Crystal record: Ta8Nb2MoW (I4/mmm)

Ta8Nb2MoW was derived from Ta4NbW (P4/mmm) by replacing 50% of the W by Mo in an ordered pattern.

Method
Structure relaxed by r2SCAN in the program VASP. Relaxed separately: PBEsol (VASP) and the machine-learned potential PET-MAD-S 1.6.

Computing times, on virtual CPUs of a shared Intel Xeon server
Method | k-points | One run
r2SCAN (VASP) | 7×7×7 | not given
r2SCAN (GPAW) | 7×7×7 | 32 min on 8 CPUs
PBEsol (VASP) | 7×7×7 | not given
r2SCAN-L (VASP) | 7×7×7 | not given
PET-MAD-S 1.6 | n/a | under 1 s on 1 CPU
One run is the wall time to compute the 12-atom cell from scratch, at fixed geometry with those k-points, plus any analysis of its bands, orbitals and charges, which differs between methods.

The density of states is a broadened average over interpolated bands, and can be 20% or more from the value at the Fermi level itself.

Structure
Tetragonal, I4/mmm (No. 139), with a = 4.633 Å, c = 19.726 Å
Nb 4d (0, 1/2, 1/4)
Ta 8g (0, 1/2, 0.0792), 4e (0, 0, 0.3324), 4e (0, 0, 0.1668)
Mo 2b (0, 0, 1/2)
W 2a (0, 0, 0)

Stability
At 0 K, PET-MAD-S 1.6 finds no imaginary vibration in a supercell of 48 atoms.

Properties
Property | Method and value
Formation energy (eV/atom) | r2SCAN gives −0.050, PBEsol gives −0.048, PET-MAD-S 1.6 gives −0.055
Volume per atom (Å³) | r2SCAN gives 17.64, PBEsol gives 17.23, PET-MAD-S 1.6 gives 17.71
Bulk modulus (GPa) | PET-MAD-S 1.6 gives 143
Density of states within 0.4 eV of E_F (states/eV per atom) | r2SCAN gives 1.10, PBEsol gives 1.13

It has no band gap in r2SCAN.